Computed properties of Ni4SnGeS8 (F-43m)

Ni4SnGeS8 was built from Ni2GeO4 (Fd-3m) by replacing O by S, then replacing 50% of the Ge by Sn in an ordered pattern.

How was it computed?
r2SCAN: meta-GGA DFT (our DFT code), gave the structure
HSE06: hybrid DFT (our DFT code), relaxed for itself
PBEsol: plane-wave DFT (VASP), relaxed for itself

Computing times, on virtual CPUs of a shared AMD EPYC server
Method | k-points | One run
r2SCAN (our DFT code) | 5×5×5 | 50 s on 1 CPU
r2SCAN (VASP) | 5×5×5 | not given
PBEsol (VASP) | 5×5×5 | not given
OFR2 (VASP) | 5×5×5 | not given
r2SCAN+rVV10 (our DFT code) | 5×5×5 | 30 s on 1 CPU
HSE06 (our DFT code) | 5×5×5 | 76 s on 6 CPUs
PBEsol+DMFT (w2dynamics) | 6×6×6 | not given
One run is the wall time to compute the 14-atom cell from scratch, at fixed geometry with those k-points, plus any analysis of its bands, orbitals and charges, which differs between methods. DMFT's k-points and times are for primitive cells, which can have fewer atoms, and one run covers its bands and all the iterations of its loop.

The properties listed below are for a state with no moment on Ni. The formation energy's elemental references include the S8 molecule. HSE06 tends to make a metal's bands too wide and its moments too large, so a GGA is often nearer to measurement. The density of states is a broadened average over interpolated bands, and can be 20% or more from the value at the Fermi level itself.

What does the calculation predict?
Method | Formation energy (eV/atom) | Volume per atom (Å³) | Density of states within 0.4 eV of E_F (states/eV per atom)
r2SCAN | −0.343 | 17.45 | 0.72
HSE06 | −0.219 | 17.28 | 0.58
PBEsol | −0.338 | 17.03 | 0.68

It has no band gap in r2SCAN, and the states at the Fermi level are mainly Ni d and S p. It has none in HSE06 either. Dynamical mean-field theory (PBEsol+DMFT in w2dynamics; U = 8.5 eV and J = 0.93 eV on Ni d; a static U of 3 eV on S p) describes the paramagnet at 600 K. Such results depend on U and J, and some true Mott insulators stay metals. The paramagnet is a metal whose quasiparticles are damped, so its mass enhancement is rough. It has a mass enhancement of 2.1 and no large unscreened d moment.

What is known of its stability?
At 0 K, the machine-learned potential PET-OMat-S finds no imaginary vibration at the zone centre. Its r2SCAN energy of mixing from Ni2GeS4 and Ni2SnS4 in the Fd-3m structure is +6 meV/atom.

Where are the atoms?
data_Ni4SnGeS8
_symmetry_space_group_name_H-M 'F-43m'
_symmetry_Int_Tables_number 216
_cell_length_a 9.923
_cell_length_b 9.923
_cell_length_c 9.923
_cell_angle_alpha 90
_cell_angle_beta 90
_cell_angle_gamma 90
loop_
_atom_site_label
_atom_site_fract_x
_atom_site_fract_y
_atom_site_fract_z
S1 0.1425 0.1425 0.1425
S2 0.1116 0.1116 0.6116
Ni1 0.1235 0.1235 0.3765
Sn1 0 0 0
Ge1 0.25 0.25 0.75